Relaxed structures: WAlO4

In WAlO4, one W atom in 4 was replaced by Mo, Ta or Re. All runs used one cell of 24 atoms, in which the atoms and the lattice relaxed.

Mo substituting for W in WAlO4 (Cmmm), 1 in 4, relaxed in r2SCAN:
{"group": "Immm", "cell": {"a": 6.33, "b": 6.626, "c": 11.321}, "sites": [["Al", "4i", 0, 0, 0.1252], ["Al", "4i", 0, 0, 0.3752], ["Mo", "2d", 0, 0.5, 0], ["O", "4e", 0.1989, 0, 0], ["O", "4f", 0.199, 0, 0.5], ["O", "8l", 0, 0.2854, 0.1277], ["O", "8l", 0, 0.2866, 0.3742], ["O", "8m", 0.199, 0, 0.25], ["W", "2b", 0, 0.5, 0.5], ["W", "4j", 0, 0.5, 0.2487]]}

Mo substituting for W in WAlO4 (Cmmm), 1 in 4, relaxed in PBEsol:
{"group": "Immm", "cell": {"a": 6.344, "b": 6.641, "c": 11.273}, "sites": [["Al", "4i", 0, 0, 0.1252], ["Al", "4i", 0, 0, 0.3753], ["Mo", "2d", 0, 0.5, 0], ["O", "4e", 0.1994, 0, 0], ["O", "4f", 0.1994, 0, 0.5], ["O", "8l", 0, 0.2852, 0.1268], ["O", "8l", 0, 0.2873, 0.3744], ["O", "8m", 0.1993, 0, 0.2502], ["W", "2b", 0, 0.5, 0.5], ["W", "4j", 0, 0.5, 0.2479]]}

Mo substituting for W in WAlO4 (Cmmm), 1 in 4, relaxed in HSE06:
{"group": "Immm", "cell": {"a": 6.313, "b": 6.61, "c": 11.315}, "sites": [["Al", "4i", 0, 0, 0.1254], ["Al", "4i", 0, 0, 0.375], ["Mo", "2d", 0, 0.5, 0], ["O", "4e", 0.1992, 0, 0], ["O", "4f", 0.2005, 0, 0.5], ["O", "8l", 0, 0.2865, 0.3728], ["O", "8l", 0, 0.2882, 0.1299], ["O", "8m", 0.1993, 0, 0.2496], ["W", "2b", 0, 0.5, 0.5], ["W", "4j", 0, 0.5, 0.2506]]}

Ta substituting for W in WAlO4 (Cmmm), 1 in 4, relaxed in r2SCAN:
{"group": "Immm", "cell": {"a": 6.343, "b": 6.601, "c": 11.475}, "sites": [["Al", "4i", 0, 0, 0.1265], ["Al", "4i", 0, 0, 0.3775], ["O", "4e", 0.1984, 0, 0], ["O", "4f", 0.1932, 0, 0.5], ["O", "8l", 0, 0.2853, 0.3759], ["O", "8l", 0, 0.2919, 0.1281], ["O", "8m", 0.1989, 0, 0.2494], ["Ta", "2d", 0, 0.5, 0], ["W", "2b", 0, 0.5, 0.5], ["W", "4j", 0, 0.5, 0.2567]]}

Ta substituting for W in WAlO4 (Cmmm), 1 in 4, relaxed in PBEsol:
{"group": "Immm", "cell": {"a": 6.355, "b": 6.617, "c": 11.431}, "sites": [["Al", "4i", 0, 0, 0.1265], ["Al", "4i", 0, 0, 0.3773], ["O", "4e", 0.1988, 0, 0], ["O", "4f", 0.1937, 0, 0.5], ["O", "8l", 0, 0.286, 0.3758], ["O", "8l", 0, 0.2911, 0.1285], ["O", "8m", 0.1992, 0, 0.2496], ["Ta", "2d", 0, 0.5, 0], ["W", "2b", 0, 0.5, 0.5], ["W", "4j", 0, 0.5, 0.2556]]}

Ta substituting for W in WAlO4 (Cmmm), 1 in 4, relaxed in HSE06:
{"group": "Immm", "cell": {"a": 6.329, "b": 6.597, "c": 11.455}, "sites": [["Al", "4i", 0, 0, 0.1266], ["Al", "4i", 0, 0, 0.3775], ["O", "4e", 0.1988, 0, 0], ["O", "4f", 0.1932, 0, 0.5], ["O", "8l", 0, 0.2859, 0.3762], ["O", "8l", 0, 0.2937, 0.1283], ["O", "8m", 0.1994, 0, 0.2491], ["Ta", "2d", 0, 0.5, 0], ["W", "2b", 0, 0.5, 0.5], ["W", "4j", 0, 0.5, 0.2577]]}

Re substituting for W in WAlO4 (Cmmm), 1 in 4, spin-polarized, relaxed in r2SCAN:
24
Lattice="6.3169 0 0 0 -6.6437 0 -3.1585 3.3218 -5.6614" pbc="T T T"
O -0.009 -1.995 -5.65
Al -0.009 0 -5.658
O -0.009 1.995 -5.65
O -1.92 -3.322 -4.238
O 1.902 -3.322 -4.238
O -1.261 0 -4.247
O 1.244 0 -4.247
W 3.15 0 -4.152
Re -0.009 -3.322 -4.147
O -0.009 -4.812 -2.82
Al 3.15 -3.322 -2.829
O -0.009 -1.832 -2.82
O 3.15 -1.478 -2.834
Al -0.009 0 -2.835
O 3.15 1.478 -2.834
W -0.009 -3.322 -1.561
W 3.15 0 -1.517
O 1.897 -3.322 -1.416
O 4.402 -3.322 -1.416
O 1.244 0 -1.415
O 5.055 0 -1.415
O -0.009 -4.636 -0.022
O -0.009 -2.008 -0.022
Al 6.308 0 -0.004

Re substituting for W in WAlO4 (Cmmm), 1 in 4, spin-polarized, relaxed in PBEsol:
24
Lattice="6.3258 0 0 0 -6.6466 0 -3.1629 3.3233 -5.6543" pbc="T T T"
Al -0.009 0 -5.651
O -0.009 -2.002 -5.637
O -0.009 2.002 -5.637
O -1.915 -3.323 -4.231
O 1.897 -3.323 -4.231
O -1.265 0 -4.244
O 1.248 0 -4.244
W 3.154 0 -4.151
Re -0.009 -3.323 -4.138
O -0.009 -4.814 -2.823
Al 3.154 -3.323 -2.82
O -0.009 -1.833 -2.823
O 3.154 -1.476 -2.833
Al -0.009 0 -2.835
O 3.154 1.476 -2.833
W -0.009 -3.323 -1.557
W 3.154 0 -1.515
O 1.9 -3.323 -1.412
O 4.409 -3.323 -1.412
O 1.248 0 -1.414
O 5.06 0 -1.414
O -0.009 -4.642 -0.021
O -0.009 -2.005 -0.021
Al 6.317 0 -0.006

Re substituting for W in WAlO4 (Cmmm), 1 in 4, spin-polarized, relaxed in HSE06:
24
Lattice="6.3013 0 0 0 -6.634 0 -3.1507 3.317 -5.6534" pbc="T T T"
Al -0.009 0 -5.651
O -0.009 -2 -5.648
O -0.009 2 -5.648
O -1.913 -3.317 -4.231
O 1.896 -3.317 -4.231
O -1.26 0 -4.238
O 1.243 0 -4.238
Re -0.009 -3.317 -4.146
W 3.142 0 -4.141
O -0.009 -4.793 -2.811
Al 3.142 -3.317 -2.829
O -0.009 -1.841 -2.811
O 3.142 -1.469 -2.828
Al -0.009 0 -2.83
O 3.142 1.469 -2.828
W -0.009 -3.317 -1.556
W 3.142 0 -1.515
O 1.889 -3.317 -1.417
O 4.395 -3.317 -1.417
O 1.242 0 -1.415
O 5.042 0 -1.415
O -0.009 -4.615 -0.022
O -0.009 -2.019 -0.022
Al 6.293 0 -0.002
